TaNbN2 (Amm2)

The starting structure is that of TaN (P-6m2), with 1/2 of the Ta replaced by Nb in one ordered arrangement.

Method
Structure relaxed by PBEsol in the program VASP. Relaxed separately: the machine-learned potential PET-OMAD-S.

Computing times, on virtual CPUs of a shared server
Method | k-points | One run
PBEsol (VASP) | 10×6×10 | 3 min on 4 CPUs
r2SCAN (VASP) | 10×6×10 | 3.3 min on 8 CPUs
PET-OMAD-S | n/a | under 1 s on 1 CPU
One run is the wall time to compute the 12-atom cell from scratch, at fixed geometry with those k-points, plus any analysis of its bands, orbitals and charges, which differs between methods.

The density of states is a broadened average over interpolated bands, and can be 20% or more from the value at the Fermi level itself.

Structure
The crystal is orthorhombic (Amm2). Its primitive cell in extended XYZ format, in Å:
12
Lattice="0 -2.9298 0 5.7312 0 0 0 1.4649 7.611" pbc="T T T"
N 4.307 0 6.765
N 1.424 0 6.765
N 4.287 -1.465 4.229
N 1.444 -1.465 4.229
N 4.295 0 1.691
N 1.436 0 1.691
Nb 2.866 -1.465 7.607
Nb 0 0 5.068
Nb 0 -1.465 2.539
Ta 0 0 0.005
Ta 2.866 0 5.08
Ta 2.866 -1.465 2.536

Properties
Property | PBEsol | PET-OMAD-S
Formation energy (eV/atom) | −1.371 | −1.358
Volume per atom (Å³) | 10.65 | 10.66
Bulk modulus (GPa) | n/a | 307
Density of states within 0.4 eV of E_F (states/eV per atom) | 0.09 | n/a

It has no band gap in PBEsol, and the states at the Fermi level are mainly Nb d and Ta d.

Stability
At 0 K, PET-OMAD-S finds no imaginary vibration in a supercell of 24 atoms.